Relaxed structures: HfZr2NbN4

In HfZr2NbN4, one Zr atom in 8 was replaced by Na, Ti or Bi. All runs used one cell of 32 atoms, in which the atoms and the lattice relaxed.

HfZr2NbN4 (P4/mmm), relaxed in PBEsol:
{"group": "P4/mmm", "cell": {"a": 3.18, "c": 9.001}, "sites": [["Hf", "1d", 0.5, 0.5, 0.5], ["N", "1a", 0, 0, 0], ["N", "1b", 0, 0, 0.5], ["N", "2h", 0.5, 0.5, 0.2517], ["Nb", "1c", 0.5, 0.5, 0], ["Zr", "2g", 0, 0, 0.2423]]}

HfZr2NbN4 (P4/mmm), relaxed in r2SCAN+SOC:
{"group": "P4/mmm", "cell": {"a": 3.202, "c": 9.073}, "sites": [["Hf", "1d", 0.5, 0.5, 0.5], ["N", "1a", 0, 0, 0], ["N", "1b", 0, 0, 0.5], ["N", "2h", 0.5, 0.5, 0.2538], ["Nb", "1c", 0.5, 0.5, 0], ["Zr", "2g", 0, 0, 0.2402]]}

HfZr2NbN4 (P4/mmm), relaxed in HSE06:
{"group": "P4/mmm", "cell": {"a": 3.188, "c": 9.035}, "sites": [["Hf", "1d", 0.5, 0.5, 0.5], ["N", "1a", 0, 0, 0], ["N", "1b", 0, 0, 0.5], ["N", "2h", 0.5, 0.5, 0.2533], ["Nb", "1c", 0.5, 0.5, 0], ["Zr", "2g", 0, 0, 0.239]]}

Na substituting for Zr in HfZr2NbN4 (P4/mmm), 1 in 8, relaxed in r2SCAN:
{"group": "I4mm", "cell": {"a": 6.398, "c": 18.117}, "sites": [["Hf", "8c", 0.2484, 0.2484, 0.2518], ["N", "2a", 0, 0, 0.2462], ["N", "2a", 0, 0, 0.4986], ["N", "2a", 0, 0, 0.7517], ["N", "2a", 0, 0, 0.9986], ["N", "4b", 0, 0.5, 0.2503], ["N", "4b", 0, 0.5, 0.5], ["N", "8c", 0.2452, 0.2452, 0.8733], ["N", "8c", 0.2494, 0.2494, 0.6274], ["Na", "2a", 0, 0, 0.3751], ["Nb", "8c", 0.2451, 0.2451, 0.4996], ["Zr", "2a", 0, 0, 0.118], ["Zr", "2a", 0, 0, 0.6213], ["Zr", "2a", 0, 0, 0.8815], ["Zr", "4b", 0, 0.5, 0.1206], ["Zr", "4b", 0, 0.5, 0.3793]]}

Na substituting for Zr in HfZr2NbN4 (P4/mmm), 1 in 8, relaxed in PBEsol:
{"group": "I4mm", "cell": {"a": 6.355, "c": 17.974}, "sites": [["Hf", "8c", 0.2488, 0.2488, 0.2517], ["N", "2a", 0, 0, 0.2462], ["N", "2a", 0, 0, 0.4991], ["N", "2a", 0, 0, 0.7518], ["N", "2a", 0, 0, 0.9987], ["N", "4b", 0, 0.5, 0.0001], ["N", "4b", 0, 0.5, 0.2504], ["N", "8c", 0.2462, 0.2462, 0.8745], ["N", "8c", 0.2496, 0.2496, 0.6262], ["Na", "2a", 0, 0, 0.375], ["Nb", "8c", 0.2465, 0.2465, 0.4992], ["Zr", "2a", 0, 0, 0.1189], ["Zr", "2a", 0, 0, 0.6223], ["Zr", "2a", 0, 0, 0.8802], ["Zr", "4b", 0, 0.5, 0.1219], ["Zr", "4b", 0, 0.5, 0.3783]]}

Na substituting for Zr in HfZr2NbN4 (P4/mmm), 1 in 8, relaxed in r2SCAN+SOC:
{"group": "I4mm", "cell": {"a": 6.398, "c": 18.11}, "sites": [["Hf", "8c", 0.2484, 0.2484, 0.2518], ["N", "2a", 0, 0, 0.2463], ["N", "2a", 0, 0, 0.4985], ["N", "2a", 0, 0, 0.7518], ["N", "2a", 0, 0, 0.9986], ["N", "4b", 0, 0.5, 0], ["N", "4b", 0, 0.5, 0.2502], ["N", "8c", 0.2452, 0.2452, 0.8733], ["N", "8c", 0.2494, 0.2494, 0.6274], ["Na", "2a", 0, 0, 0.3751], ["Nb", "8c", 0.2451, 0.2451, 0.4996], ["Zr", "2a", 0, 0, 0.118], ["Zr", "2a", 0, 0, 0.6213], ["Zr", "2a", 0, 0, 0.8815], ["Zr", "4b", 0, 0.5, 0.1207], ["Zr", "4b", 0, 0.5, 0.3792]]}

Na substituting for Zr in HfZr2NbN4 (P4/mmm), 1 in 8, relaxed in HSE06:
{"group": "I4mm", "cell": {"a": 6.371, "c": 18.045}, "sites": [["Hf", "8c", 0.2486, 0.2486, 0.2517], ["N", "2a", 0, 0, 0.246], ["N", "2a", 0, 0, 0.4984], ["N", "2a", 0, 0, 0.7519], ["N", "2a", 0, 0, 0.9986], ["N", "4b", 0, 0.5, 0.0001], ["N", "4b", 0, 0.5, 0.2503], ["N", "8c", 0.2448, 0.2448, 0.8734], ["N", "8c", 0.2493, 0.2493, 0.6272], ["Na", "2a", 0, 0, 0.3752], ["Nb", "8c", 0.2456, 0.2456, 0.4998], ["Zr", "2a", 0, 0, 0.1176], ["Zr", "2a", 0, 0, 0.6208], ["Zr", "2a", 0, 0, 0.8821], ["Zr", "4b", 0, 0.5, 0.1199], ["Zr", "4b", 0, 0.5, 0.38]]}

Ti substituting for Zr in HfZr2NbN4 (P4/mmm), 1 in 8, relaxed in r2SCAN:
{"group": "I4mm", "cell": {"a": 6.377, "c": 18.075}, "sites": [["Hf", "8c", 0.2489, 0.2489, 0.2512], ["N", "2a", 0, 0, 0.0007], ["N", "2a", 0, 0, 0.252], ["N", "2a", 0, 0, 0.4953], ["N", "2a", 0, 0, 0.7499], ["N", "4b", 0, 0.5, 0.2502], ["N", "4b", 0, 0.5, 0.4999], ["N", "8c", 0.2439, 0.2439, 0.3736], ["N", "8c", 0.2499, 0.2499, 0.1268], ["Nb", "8c", 0.2482, 0.2482, 0.4987], ["Ti", "2a", 0, 0, 0.3811], ["Zr", "2a", 0, 0, 0.1203], ["Zr", "2a", 0, 0, 0.6191], ["Zr", "2a", 0, 0, 0.8803], ["Zr", "4b", 0, 0.5, 0.1203], ["Zr", "4b", 0, 0.5, 0.3796]]}

Ti substituting for Zr in HfZr2NbN4 (P4/mmm), 1 in 8, relaxed in PBEsol:
{"group": "I4mm", "cell": {"a": 6.334, "c": 17.927}, "sites": [["Hf", "8c", 0.249, 0.249, 0.2511], ["N", "2a", 0, 0, 0.0005], ["N", "2a", 0, 0, 0.2525], ["N", "2a", 0, 0, 0.4956], ["N", "2a", 0, 0, 0.7498], ["N", "4b", 0, 0.5, 0.2502], ["N", "4b", 0, 0.5, 0.4999], ["N", "8c", 0.2438, 0.2438, 0.3744], ["N", "8c", 0.2499, 0.2499, 0.1258], ["Nb", "8c", 0.2481, 0.2481, 0.4988], ["Ti", "2a", 0, 0, 0.3798], ["Zr", "2a", 0, 0, 0.1213], ["Zr", "2a", 0, 0, 0.6203], ["Zr", "2a", 0, 0, 0.879], ["Zr", "4b", 0, 0.5, 0.1213], ["Zr", "4b", 0, 0.5, 0.3787]]}

Ti substituting for Zr in HfZr2NbN4 (P4/mmm), 1 in 8, relaxed in r2SCAN+SOC:
{"group": "I4mm", "cell": {"a": 6.376, "c": 18.071}, "sites": [["Hf", "8c", 0.2489, 0.2489, 0.2512], ["N", "2a", 0, 0, 0.0008], ["N", "2a", 0, 0, 0.252], ["N", "2a", 0, 0, 0.4954], ["N", "2a", 0, 0, 0.7499], ["N", "4b", 0, 0.5, 0.2502], ["N", "4b", 0, 0.5, 0.4999], ["N", "8c", 0.2439, 0.2439, 0.3735], ["N", "8c", 0.2498, 0.2498, 0.1268], ["Nb", "8c", 0.2482, 0.2482, 0.4987], ["Ti", "2a", 0, 0, 0.3811], ["Zr", "2a", 0, 0, 0.1203], ["Zr", "2a", 0, 0, 0.6192], ["Zr", "2a", 0, 0, 0.8803], ["Zr", "4b", 0, 0.5, 0.1203], ["Zr", "4b", 0, 0.5, 0.3796]]}

Ti substituting for Zr in HfZr2NbN4 (P4/mmm), 1 in 8, relaxed in HSE06:
{"group": "I4mm", "cell": {"a": 6.348, "c": 17.999}, "sites": [["Hf", "8c", 0.2489, 0.2489, 0.2512], ["N", "2a", 0, 0, 0.0006], ["N", "2a", 0, 0, 0.2517], ["N", "2a", 0, 0, 0.4954], ["N", "2a", 0, 0, 0.7498], ["N", "4b", 0, 0.5, 0.2502], ["N", "4b", 0, 0.5, 0.4998], ["N", "8c", 0.2436, 0.2436, 0.3737], ["N", "8c", 0.2498, 0.2498, 0.1267], ["Nb", "8c", 0.2485, 0.2485, 0.4988], ["Ti", "2a", 0, 0, 0.3829], ["Zr", "2a", 0, 0, 0.1195], ["Zr", "2a", 0, 0, 0.6182], ["Zr", "2a", 0, 0, 0.8809], ["Zr", "4b", 0, 0.5, 0.1198], ["Zr", "4b", 0, 0.5, 0.3801]]}

Bi substituting for Zr in HfZr2NbN4 (P4/mmm), 1 in 8, relaxed in r2SCAN:
{"group": "I4mm", "cell": {"a": 6.451, "c": 18.33}, "sites": [["Bi", "2a", 0, 0, 0.3813], ["Hf", "8c", 0.2478, 0.2478, 0.7477], ["N", "2a", 0, 0, 0.245], ["N", "2a", 0, 0, 0.5051], ["N", "2a", 0, 0, 0.7508], ["N", "2a", 0, 0, 0.9976], ["N", "4b", 0, 0.5, 0.2497], ["N", "4b", 0, 0.5, 0.4996], ["N", "8c", 0.2407, 0.2407, 0.8713], ["N", "8c", 0.2498, 0.2498, 0.1273], ["Nb", "8c", 0.2451, 0.2451, 0.0043], ["Zr", "2a", 0, 0, 0.1178], ["Zr", "2a", 0, 0, 0.6221], ["Zr", "2a", 0, 0, 0.8802], ["Zr", "4b", 0, 0.5, 0.1199], ["Zr", "4b", 0, 0.5, 0.3795]]}

Bi substituting for Zr in HfZr2NbN4 (P4/mmm), 1 in 8, relaxed in PBEsol:
{"group": "I4mm", "cell": {"a": 6.408, "c": 18.166}, "sites": [["Bi", "2a", 0, 0, 0.3793], ["Hf", "8c", 0.2473, 0.2473, 0.7479], ["N", "2a", 0, 0, 0.2447], ["N", "2a", 0, 0, 0.5047], ["N", "2a", 0, 0, 0.7512], ["N", "2a", 0, 0, 0.9982], ["N", "4b", 0, 0.5, 0.0001], ["N", "4b", 0, 0.5, 0.2498], ["N", "8c", 0.2414, 0.2414, 0.8729], ["N", "8c", 0.2497, 0.2497, 0.1261], ["Nb", "8c", 0.245, 0.245, 0.0034], ["Zr", "2a", 0, 0, 0.1189], ["Zr", "2a", 0, 0, 0.6231], ["Zr", "2a", 0, 0, 0.8796], ["Zr", "4b", 0, 0.5, 0.1213], ["Zr", "4b", 0, 0.5, 0.3785]]}

Bi substituting for Zr in HfZr2NbN4 (P4/mmm), 1 in 8, relaxed in r2SCAN+SOC:
{"group": "I4mm", "cell": {"a": 6.451, "c": 18.332}, "sites": [["Bi", "2a", 0, 0, 0.3827], ["Hf", "8c", 0.2482, 0.2482, 0.7477], ["N", "2a", 0, 0, 0.2449], ["N", "2a", 0, 0, 0.5059], ["N", "2a", 0, 0, 0.7507], ["N", "2a", 0, 0, 0.9975], ["N", "4b", 0, 0.5, 0.2497], ["N", "4b", 0, 0.5, 0.4996], ["N", "8c", 0.2401, 0.2401, 0.8709], ["N", "8c", 0.2498, 0.2498, 0.1274], ["Nb", "8c", 0.2449, 0.2449, 0.0043], ["Zr", "2a", 0, 0, 0.1178], ["Zr", "2a", 0, 0, 0.6225], ["Zr", "2a", 0, 0, 0.88], ["Zr", "4b", 0, 0.5, 0.1198], ["Zr", "4b", 0, 0.5, 0.3794]]}

Bi substituting for Zr in HfZr2NbN4 (P4/mmm), 1 in 8, relaxed in HSE06:
{"group": "I4mm", "cell": {"a": 6.424, "c": 18.245}, "sites": [["Bi", "2a", 0, 0, 0.3814], ["Hf", "8c", 0.2477, 0.2477, 0.7478], ["N", "2a", 0, 0, 0.2449], ["N", "2a", 0, 0, 0.5048], ["N", "2a", 0, 0, 0.7508], ["N", "2a", 0, 0, 0.9982], ["N", "4b", 0, 0.5, 0.2498], ["N", "4b", 0, 0.5, 0.5], ["N", "8c", 0.2406, 0.2406, 0.8716], ["N", "8c", 0.2497, 0.2497, 0.1271], ["Nb", "8c", 0.2458, 0.2458, 0.0038], ["Zr", "2a", 0, 0, 0.1175], ["Zr", "2a", 0, 0, 0.6216], ["Zr", "2a", 0, 0, 0.8811], ["Zr", "4b", 0, 0.5, 0.1193], ["Zr", "4b", 0, 0.5, 0.3805]]}
